Computed properties of Li4Ti4Pt4Al3Ga (I4mm)

Li4Ti4Pt4Al3Ga was built from LiZrPtGa (F-43m) by replacing Zr by Ti, then rearranging the Li and Pt atoms into a pattern of space group P4/nmm, then replacing 75% of the Ga by Al in an ordered pattern.

The geometry is from r2SCAN (VASP, 520 eV cutoff) under symmetry constraints. Single-point runs followed with the hybrid HSE06 (VASP). Values from PBEsol (VASP) follow a separate relaxation.

Computing times, on virtual CPUs of a shared Intel Xeon server
Method | k-points | One run
r2SCAN (VASP) | 6×6×6 | not given
r2SCAN (GPAW) | 6×6×6 | 4.5 min on 8 CPUs
PBEsol (VASP) | 6×6×6 | not given
TM (VASP) | 6×6×6 | not given
HSE06 (VASP) | 6×6×6 | not given
One run is the wall time to compute the 16-atom cell from scratch, at fixed geometry with those k-points, plus any analysis of its bands, orbitals and charges, which differs between methods. HSE06 (VASP) takes its exact exchange from every second k-point along each axis.

A machine-learned potential finds that this structure, once disturbed, distorts and gains at least 56 meV per atom. HSE06 tends to make a metal's bands too wide and its moments too large, so a GGA is often nearer to measurement. The density of states is a broadened average over interpolated bands, and can be 20% or more from the value at the Fermi level itself.

The crystal is tetragonal (I4mm). Its primitive cell in POSCAR format:
Li4Ti4Pt4Al3Ga
1.0
0 0 6.4823
0 6.4823 0
-5.7342 -3.2412 -3.2412
Li Pt Al Ga Ti
4 4 3 1 4
Direct
0.0011 0.0009 0.002
0.5009 0.5011 0.002
0.5009 0.0009 0.002
0.0011 0.5011 0.002
0.2465 0.7465 0.5025
0.756 0.256 0.5025
0.756 0.7465 0.5025
0.2465 0.256 0.5025
0.1301 0.1301 0.7603
0.6301 0.6301 0.7603
0.8686 0.3686 0.2373
0.3632 0.8632 0.2265
0.886 0.886 0.272
0.386 0.386 0.272
0.1177 0.6177 0.7355
0.6091 0.1091 0.7183

Property | r2SCAN | HSE06 | PBEsol
Formation energy (eV/atom) | −0.585 | n/a | −0.534
Volume per atom (Å³) | 15.06 | n/a | 14.77
Density of states within 0.4 eV of E_F (states/eV per atom) | 0.46 | 0.34 | 0.50

It has no band gap in r2SCAN, and the states at the Fermi level are mainly Ti d and Pt d. It has none in HSE06 either.

At 0 K, the machine-learned potential PET-OMAD-S finds it unstable, with imaginary vibration at the zone centre (down to 82i cm⁻¹).